Monoclinic Y2Au6Al from first principles

Y2Au6Al was modelled from Y2Pt6Al (C2/m) by replacing Pt by Au.

How was it computed?
We optimised the atoms and lattice with plane-wave r2SCAN in VASP, keeping the symmetry. For comparison we relaxed it with PBEsol (VASP) and the machine-learned potential MACE-MPA-0.

Computing times, on virtual CPUs of a shared Intel Xeon server
Method | k-points | One run
r2SCAN (VASP) | 7×7×5 | not given
r2SCAN (GPAW) | 7×7×5 | 5.5 min on 8 CPUs
PBEsol (VASP) | 7×7×5 | not given
SCAN (VASP) | 7×7×5 | not given
HSE06 (VASP) | 8×8×6 | not given
MACE-MPA-0 | n/a | under 1 s on 1 CPU
One run is the wall time to compute the 9-atom cell from scratch, at fixed geometry with those k-points, plus any analysis of its bands, orbitals and charges, which differs between methods. HSE06 (VASP) takes its exact exchange from every second k-point along each axis.

The cell's proportions changed by 43% as it relaxed. To within 0.02 Å, the relaxed crystal has the higher symmetry P-3m1. A machine-learned potential finds that this structure, once disturbed, distorts and gains at least 9 meV per atom. In a test of crystals so near a higher symmetry, about one in twenty had stopped over 1 meV per atom short of its minimum. The density of states is a broadened average over interpolated bands, and can be 20% or more from the value at the Fermi level itself.

Where are the atoms?
The crystal is monoclinic (C2/m). Its primitive cell in JSON:
{"lattice_angstrom": [[3.0317, -5.3602, 0.7856], [6.1582, 0.0048, 0.7856], [-0.6849, 0.3991, 5.3527]], "species": ["Al", "Y", "Y", "Au", "Au", "Au", "Au", "Au", "Au"], "fractional": [[0.0, 0.0, 0.0], [0.3333, 0.3333, 0.1706], [0.6667, 0.6667, 0.8294], [0.1804, 0.1804, 0.6945], [0.8196, 0.8196, 0.3055], [0.8195, 0.361, 0.3055], [0.1805, 0.639, 0.6945], [0.639, 0.1805, 0.6945], [0.361, 0.8195, 0.3055]]}

What does the calculation predict?
Method | Formation energy (eV/atom) | Volume per atom (Å³) | Bulk modulus (GPa) | Density of states at E_F (states/eV per atom)
r2SCAN | −0.722 | 20.07 | n/a | 0.36
PBEsol | −0.671 | 19.51 | n/a | 0.39
MACE-MPA-0 | −0.664 | 20.58 | 96 | n/a

It has no band gap in r2SCAN, and the states at the Fermi level are mainly Y d, Au p and Au d. It has none in HSE06 either.

What is known of its stability?
At 0 K, MACE-MPA-0 finds a vibration that is very soft or unstable.